Relaxed structures: La6IrO12

In La6IrO12, every La atom was replaced by Ce or Nd. Each began in the structure of La6IrO12, and the atoms and the lattice relaxed within its symmetry.

La6IrO12 (R-3), spin-polarized, relaxed in PBEsol (VASP):
{"group": "R-3", "cell": {"a": 10.222, "c": 9.845}, "sites": [["Ir", "3a", 0, 0, 0], ["La", "18f", 0.0479, 0.7919, 0.6487], ["O", "18f", 0.0383, 0.8103, 0.4052], ["O", "18f", 0.0423, 0.8626, 0.8936]]}
